Crystal record: Mo3PtS4Te4 (P2/m)

Mo3PtS4Te4 was built from Hf3PtS4Te4 (P2/m; itself made from HfS2 by substitution) by replacing Hf by Mo.

The geometry is from r2SCAN+rVV10 (VASP, 450 eV cutoff) under symmetry constraints. Single-point runs followed with the hybrid HSE06 (VASP). Values from rev-vdW-DF2 (Quantum ESPRESSO) follow a separate relaxation.

Computing times, on virtual CPUs of a shared Intel Xeon server
Method | k-points | One run
r2SCAN+rVV10 (VASP) | 5×9×3 | not given
rev-vdW-DF2 (Quantum ESPRESSO) | 5×9×3 | 5.5 min on 8 CPUs
v2-sregTM (VASP) | 5×9×3 | not given
revTPSS (VASP) | 5×9×3 | not given
HSE06 (VASP) | 6×10×4 | not given
One run is the wall time to compute the 12-atom cell from scratch, at fixed geometry with those k-points, plus any analysis of its bands, orbitals and charges, which differs between methods. HSE06 (VASP) takes its exact exchange from every second k-point along each axis.

The cell's proportions changed by 23% as it relaxed. A machine-learned potential finds that this structure, once disturbed, distorts and gains at least 20 meV per atom. The formation energy's elemental references include the S8 molecule. HSE06 tends to make a metal's bands too wide and its moments too large, so a GGA is often nearer to measurement. The density of states is a broadened average over interpolated bands, and can be 20% or more from the value at the Fermi level itself.

{"space_group": "P2/m (No. 10)", "abc_angstrom": [7.387, 3.473, 11.773], "angles": [90, 94.42, 90], "sites": [["S", "2n", 0.1647, 0.5, 0.1812], ["S", "2m", 0.8274, 0, 0.0777], ["Te", "2n", 0.2756, 0.5, 0.6785], ["Te", "2m", 0.2605, 0, 0.4267], ["Mo", "2m", 0.0135, 0, 0.7247], ["Mo", "1f", 0, 0.5, 0.5], ["Pt", "1b", 0, 0.5, 0]]}

Property | Method and value
Formation energy (eV/atom) | r2SCAN+rVV10 gives −0.354, rev-vdW-DF2 gives −0.306
Volume per atom (Å³) | r2SCAN+rVV10 gives 25.09, rev-vdW-DF2 gives 24.92
Density of states within 0.4 eV of E_F (states/eV per atom) | r2SCAN+rVV10 gives 0.40, HSE06 gives 0.28, rev-vdW-DF2 gives 0.45

It has no band gap in r2SCAN+rVV10, and the states at the Fermi level are mainly Mo d. It has none in HSE06 either.